Relaxed structures: CdHgSTe

In CdHgSTe, one Cd atom in 7 was replaced by Al, Cu or Ag. All runs used one cell of 28 atoms, in which the atoms and the lattice relaxed.

Al substituting for Cd in CdHgSTe (R3m), 1 in 7, relaxed in PBEsol:
{"group": "R3", "cell": {"a": 11.585, "c": 21.234}, "sites": [["Al", "3a", 0, 0, 0.0816], ["Cd", "9b", 0.0486, 0.2418, 0.7463], ["Cd", "9b", 0.1462, 0.7197, 0.0818], ["Hg", "3a", 0, 0, 0.565], ["Hg", "9b", 0.0497, 0.2427, 0.2277], ["Hg", "9b", 0.1454, 0.7136, 0.5603], ["S", "3a", 0, 0, 0.1883], ["S", "9b", 0.0477, 0.239, 0.8646], ["S", "9b", 0.1411, 0.7115, 0.1997], ["Te", "3a", 0, 0, 0.6974], ["Te", "9b", 0.0524, 0.2379, 0.3609], ["Te", "9b", 0.1522, 0.71, 0.698]]}

Cu substituting for Cd in CdHgSTe (R3m), 1 in 7, spin-polarized, relaxed in PBEsol:
{"group": "R3", "cell": {"a": 11.396, "c": 21.457}, "sites": [["Cd", "9b", 0.0518, 0.8092, 0.5859], ["Cd", "9b", 0.1445, 0.4236, 0.9197], ["Cu", "3a", 0, 0, 0.9167], ["Hg", "3a", 0, 0, 0.4376], ["Hg", "9b", 0.0481, 0.8096, 0.0993], ["Hg", "9b", 0.1464, 0.4353, 0.4387], ["S", "3a", 0, 0, 0.8132], ["S", "9b", 0.0474, 0.8084, 0.4695], ["S", "9b", 0.1432, 0.4284, 0.8033], ["Te", "3a", 0, 0, 0.3061], ["Te", "9b", 0.0416, 0.8254, 0.9689], ["Te", "9b", 0.145, 0.4265, 0.3069]]}

Ag substituting for Cd in CdHgSTe (R3m), 1 in 7, spin-polarized, relaxed in PBEsol:
{"group": "R3", "cell": {"a": 11.43, "c": 21.665}, "sites": [["Ag", "3a", 0, 0, 0.9146], ["Cd", "9b", 0.0509, 0.8096, 0.5862], ["Cd", "9b", 0.1458, 0.4256, 0.9192], ["Hg", "3a", 0, 0, 0.4379], ["Hg", "9b", 0.0485, 0.8078, 0.1017], ["Hg", "9b", 0.1429, 0.4319, 0.4363], ["S", "3a", 0, 0, 0.8026], ["S", "9b", 0.0495, 0.8104, 0.4706], ["S", "9b", 0.1437, 0.4289, 0.8038], ["Te", "3a", 0, 0, 0.307], ["Te", "9b", 0.0443, 0.8168, 0.9725], ["Te", "9b", 0.143, 0.4253, 0.3057]]}
